Relaxed structures: PbSi5Ge6

In PbSi5Ge6, a fraction x of the Ge atoms was replaced by C. Every composition used one cell of 12 atoms with 6 of these sites, and the atoms and the lattice relaxed.

PbSi5Ge6 (Cm), relaxed in PBEsol (VASP):
{"group": "Cm", "cell": {"a": 17.473, "b": 3.988, "c": 8.008, "beta": 103.3}, "sites": [["Ge", "2a", 0.0752, 0.5, 0.5582], ["Ge", "2a", 0.0778, 0.5, 0.0191], ["Ge", "2a", 0.2484, 0, 0.8748], ["Ge", "2a", 0.2664, 0, 0.3807], ["Ge", "2a", 0.4133, 0.5, 0.7127], ["Ge", "2a", 0.4204, 0.5, 0.2049], ["Pb", "2a", 0.166, 0.5, 0.334], ["Si", "2a", 0.1661, 0.5, 0.8332], ["Si", "2a", 0.3341, 0, 0.6741], ["Si", "2a", 0.3385, 0, 0.1607], ["Si", "2a", 0.4946, 0.5, 0.5052], ["Si", "2a", 0.4993, 0.5, 0.9924]]}

PbSi5Ge6 (Cm), relaxed in LDA (CP2K):
{"group": "Cm", "cell": {"a": 17.231, "b": 3.945, "c": 7.903, "beta": 103.28}, "sites": [["Ge", "2a", 0.0764, 0.5, 0.5557], ["Ge", "2a", 0.0784, 0.5, 0.0221], ["Ge", "2a", 0.2486, 0, 0.8749], ["Ge", "2a", 0.2639, 0, 0.3802], ["Ge", "2a", 0.4137, 0.5, 0.7121], ["Ge", "2a", 0.4198, 0.5, 0.2053], ["Pb", "2a", 0.1665, 0.5, 0.3336], ["Si", "2a", 0.166, 0.5, 0.8331], ["Si", "2a", 0.334, 0, 0.6733], ["Si", "2a", 0.3378, 0, 0.1618], ["Si", "2a", 0.4955, 0.5, 0.5046], ["Si", "2a", 0.4993, 0.5, 0.9933]]}

PbSi5Ge4C2 (Cm), relaxed in r2SCAN (VASP):
{"group": "Cm", "cell": {"a": 16.419, "b": 3.733, "c": 7.488, "beta": 102.64}, "sites": [["C", "2a", 0.0782, 0.5, 0.0248], ["C", "2a", 0.2696, 0, 0.3743], ["Ge", "2a", 0.0812, 0.5, 0.5603], ["Ge", "2a", 0.2422, 0, 0.8814], ["Ge", "2a", 0.413, 0.5, 0.7108], ["Ge", "2a", 0.4199, 0.5, 0.1984], ["Pb", "2a", 0.1781, 0.5, 0.3204], ["Si", "2a", 0.0151, 0, 0.0012], ["Si", "2a", 0.1529, 0.5, 0.8645], ["Si", "2a", 0.3219, 0, 0.6332], ["Si", "2a", 0.3313, 0, 0.1852], ["Si", "2a", 0.4965, 0.5, 0.4955]]}

PbSi5Ge4C2 (Cm), relaxed in PBEsol (VASP):
{"group": "Cm", "cell": {"a": 16.395, "b": 3.714, "c": 7.481, "beta": 102.66}, "sites": [["C", "2a", 0.0778, 0.5, 0.0264], ["C", "2a", 0.2696, 0, 0.3742], ["Ge", "2a", 0.0814, 0.5, 0.5608], ["Ge", "2a", 0.2422, 0, 0.8806], ["Ge", "2a", 0.4136, 0.5, 0.7132], ["Ge", "2a", 0.4201, 0.5, 0.1954], ["Pb", "2a", 0.1782, 0.5, 0.32], ["Si", "2a", 0.0172, 0, 0.0023], ["Si", "2a", 0.1523, 0.5, 0.8658], ["Si", "2a", 0.3213, 0, 0.6324], ["Si", "2a", 0.3309, 0, 0.1848], ["Si", "2a", 0.4953, 0.5, 0.4941]]}

PbSi5Ge4C2 (Cm), relaxed in LDA (CP2K):
{"group": "Cm", "cell": {"a": 16.158, "b": 3.678, "c": 7.392, "beta": 102.81}, "sites": [["C", "2a", 0.079, 0.5, 0.0287], ["C", "2a", 0.2672, 0, 0.3722], ["Ge", "2a", 0.0826, 0.5, 0.5585], ["Ge", "2a", 0.2423, 0, 0.8807], ["Ge", "2a", 0.4135, 0.5, 0.7113], ["Ge", "2a", 0.4197, 0.5, 0.1979], ["Pb", "2a", 0.178, 0.5, 0.3202], ["Si", "2a", 0.0164, 0, 0.0035], ["Si", "2a", 0.1528, 0.5, 0.8649], ["Si", "2a", 0.3212, 0, 0.6325], ["Si", "2a", 0.3307, 0, 0.1845], ["Si", "2a", 0.4966, 0.5, 0.4951]]}

PbSi5Ge3C3 (Cm), relaxed in PBEsol (VASP):
{"group": "Cm", "cell": {"a": 16.132, "b": 3.449, "c": 7.33, "beta": 102.69}, "sites": [["C", "2a", 0.0738, 0.5, 0.0042], ["C", "2a", 0.0811, 0.5, 0.5726], ["C", "2a", 0.2634, 0, 0.3768], ["Ge", "2a", 0.2443, 0, 0.8766], ["Ge", "2a", 0.4188, 0.5, 0.704], ["Ge", "2a", 0.4306, 0.5, 0.2238], ["Pb", "2a", 0.1637, 0.5, 0.3267], ["Si", "2a", 0.0129, 0, 0.9956], ["Si", "2a", 0.0211, 0, 0.523], ["Si", "2a", 0.1428, 0.5, 0.8249], ["Si", "2a", 0.3197, 0, 0.6277], ["Si", "2a", 0.3278, 0, 0.1942]]}

PbSi5Ge3C3 (Cm), relaxed in LDA (CP2K):
{"group": "Cm", "cell": {"a": 15.706, "b": 3.494, "c": 7.159, "beta": 102.89}, "sites": [["C", "2a", 0.2409, 0.5, 0.624], ["C", "2a", 0.4173, 0, 0.4358], ["C", "2a", 0.4244, 0, 0.9857], ["Ge", "2a", 0.0737, 0, 0.7776], ["Ge", "2a", 0.0815, 0, 0.2982], ["Ge", "2a", 0.2569, 0.5, 0.1245], ["Pb", "2a", 0.3334, 0, 0.6708], ["Si", "2a", 0.1718, 0.5, 0.8066], ["Si", "2a", 0.1777, 0.5, 0.3693], ["Si", "2a", 0.3556, 0, 0.1749], ["Si", "2a", 0.4788, 0.5, 0.4818], ["Si", "2a", 0.488, 0.5, 0.0007]]}

PbSi5GeC5 (Cm), relaxed in PBEsol (VASP):
{"group": "Cm", "cell": {"a": 14.678, "b": 3.248, "c": 6.681, "beta": 102.73}, "sites": [["C", "2a", 0.0756, 0.5, 0.0186], ["C", "2a", 0.0801, 0.5, 0.5543], ["C", "2a", 0.2374, 0, 0.8818], ["C", "2a", 0.2742, 0, 0.378], ["C", "2a", 0.4238, 0.5, 0.2072], ["Ge", "2a", 0.415, 0.5, 0.712], ["Pb", "2a", 0.1721, 0.5, 0.3225], ["Si", "2a", 0.0068, 0, 0.4805], ["Si", "2a", 0.007, 0, 0.0242], ["Si", "2a", 0.1584, 0.5, 0.8348], ["Si", "2a", 0.3068, 0, 0.6668], ["Si", "2a", 0.3429, 0, 0.1694]]}

PbSi5GeC5 (Cm), relaxed in LDA (CP2K):
{"group": "Cm", "cell": {"a": 14.516, "b": 3.218, "c": 6.595, "beta": 102.68}, "sites": [["C", "2a", 0.0768, 0.5, 0.0225], ["C", "2a", 0.081, 0.5, 0.5522], ["C", "2a", 0.2379, 0, 0.8809], ["C", "2a", 0.2712, 0, 0.3763], ["C", "2a", 0.4232, 0.5, 0.2075], ["Ge", "2a", 0.4153, 0.5, 0.7124], ["Pb", "2a", 0.1723, 0.5, 0.3234], ["Si", "2a", 0.007, 0, 0.4807], ["Si", "2a", 0.0071, 0, 0.0247], ["Si", "2a", 0.1587, 0.5, 0.835], ["Si", "2a", 0.3075, 0, 0.6656], ["Si", "2a", 0.3421, 0, 0.169]]}

PbSi5C6 (Cm), relaxed in r2SCAN (VASP):
{"group": "Cm", "cell": {"a": 13.91, "b": 3.174, "c": 6.383, "beta": 103.25}, "sites": [["C", "2a", 0.0787, 0, 0.7964], ["C", "2a", 0.087, 0, 0.2856], ["C", "2a", 0.2245, 0.5, 0.6144], ["C", "2a", 0.2519, 0.5, 0.126], ["C", "2a", 0.4264, 0, 0.9916], ["C", "2a", 0.429, 0, 0.4358], ["Pb", "2a", 0.3331, 0, 0.6662], ["Si", "2a", 0.0025, 0, 0.0108], ["Si", "2a", 0.0067, 0, 0.4929], ["Si", "2a", 0.1598, 0.5, 0.8373], ["Si", "2a", 0.1641, 0.5, 0.3252], ["Si", "2a", 0.3361, 0, 0.1678]]}

PbSi5C6 (Cm), relaxed in PBEsol (VASP):
{"group": "Cm", "cell": {"a": 13.895, "b": 3.174, "c": 6.381, "beta": 103.3}, "sites": [["C", "2a", 0.0709, 0.5, 0.564], ["C", "2a", 0.0739, 0.5, 0.009], ["C", "2a", 0.2481, 0, 0.874], ["C", "2a", 0.2753, 0, 0.3852], ["C", "2a", 0.4129, 0.5, 0.7144], ["C", "2a", 0.4213, 0.5, 0.2035], ["Pb", "2a", 0.1668, 0.5, 0.3342], ["Si", "2a", 0.1642, 0.5, 0.8323], ["Si", "2a", 0.3358, 0, 0.6754], ["Si", "2a", 0.3401, 0, 0.1618], ["Si", "2a", 0.493, 0.5, 0.5067], ["Si", "2a", 0.4977, 0.5, 0.9896]]}

PbSi5C6 (Cm), relaxed in LDA (CP2K):
{"group": "Cm", "cell": {"a": 13.731, "b": 3.144, "c": 6.309, "beta": 103.26}, "sites": [["C", "2a", 0.0723, 0.5, 0.5618], ["C", "2a", 0.0745, 0.5, 0.0118], ["C", "2a", 0.2484, 0, 0.8745], ["C", "2a", 0.2726, 0, 0.3845], ["C", "2a", 0.4132, 0.5, 0.7135], ["C", "2a", 0.4208, 0.5, 0.2042], ["Pb", "2a", 0.1673, 0.5, 0.3336], ["Si", "2a", 0.1643, 0.5, 0.8324], ["Si", "2a", 0.3356, 0, 0.6745], ["Si", "2a", 0.3396, 0, 0.1628], ["Si", "2a", 0.4939, 0.5, 0.5065], ["Si", "2a", 0.4976, 0.5, 0.9899]]}
